LaInHgS3 (Cmcm)

LaInHgS3 was derived from LaInZnTe3 (Cmcm) by replacing Zn by Hg, then replacing Te by S.

Method
We optimised the atoms and lattice with plane-wave PBEsol in VASP, keeping the symmetry. We then ran the hybrid HSE06 (VASP) on the result. For comparison we relaxed it with the machine-learned potential PET-OMat-S and r2SCAN (VASP).

Computing times, on virtual CPUs of a shared Intel Xeon server
Method | k-points | One run
PBEsol (VASP) | 7×7×3 | 3.8 min on 6 CPUs
r2SCAN (VASP) | 7×7×3 | 2.3 min on 16 CPUs
r2SCANh (VASP) | 4×4×2 | 19 min on 16 CPUs
HSE06 (VASP) | 4×4×2 | 17 min on 16 CPUs
PET-OMat-S | n/a | under 1 s on 1 CPU
One run is the wall time to compute the 12-atom cell from scratch, at fixed geometry with those k-points, plus any analysis of its bands, orbitals and charges, which differs between methods.

An atom moved by 1.8 Å as the cell relaxed, so its bonds may not be those that it was built with. Spin-orbit coupling is left out of the properties listed below, though the crystal holds Hg. The formation energy's elemental references include the S8 molecule.

Structure
data_LaInHgS3
_symmetry_space_group_name_H-M 'Cmcm'
_symmetry_Int_Tables_number 63
_cell_length_a 4.23
_cell_length_b 14.524
_cell_length_c 10.567
_cell_angle_alpha 90
_cell_angle_beta 90
_cell_angle_gamma 90
loop_
_atom_site_label
_atom_site_fract_x
_atom_site_fract_y
_atom_site_fract_z
Hg1 0 0.6534 0.25
In1 0 0.3126 0.25
S1 0 0.0684 0.75
S2 0 0.6326 0.0263
La1 0 0 0

La has 6 S at 2.82 to 2.87 Å.

Stability
At 0 K, PET-OMat-S finds no imaginary vibration in a supercell of 48 atoms.

Properties
Property | PBEsol | HSE06 | PET-OMat-S | r2SCAN
Band gap (eV) | 0.61 | 1.15 | n/a | 0.97
Formation energy (eV/atom) | −0.978 | n/a | −0.996 | n/a
Volume per atom (Å³) | 27.05 | n/a | 30.16 | 28.38
Bulk modulus (GPa) | 30 | n/a | 13 | 24
Shear modulus (GPa) | 13 | n/a | 8 | 13
Debye temperature from elasticity (K) | 167 | n/a | 137 | 169

In PBEsol the gap is indirect. Local-orbital WC in the program SIESTA has no result, as its relaxation didn't settle in 14 steps.